Relaxed structures: W3GeSi5

In W3GeSi5, a fraction x of the W atoms was replaced by Mo. Every composition used one cell of 9 atoms with 3 of these sites, and the atoms and the lattice relaxed.

MoW2GeSi5 (Cm), relaxed in PBEsol (GPAW):
{"group": "Cm", "cell": {"a": 8.52, "b": 3.219, "c": 9.664, "beta": 112.23}, "sites": [["Ge", "2a", 0.1663, 0.5, 0.2216], ["Mo", "2a", 0.4975, 0.5, 0.9962], ["Si", "2a", 0.1645, 0.5, 0.8873], ["Si", "2a", 0.1652, 0.5, 0.556], ["Si", "2a", 0.3341, 0, 0.7785], ["Si", "2a", 0.3356, 0, 0.1078], ["Si", "2a", 0.3367, 0, 0.4491], ["W", "2a", 0, 0, 0.3361], ["W", "2a", 0.0001, 0, 0.6674]]}
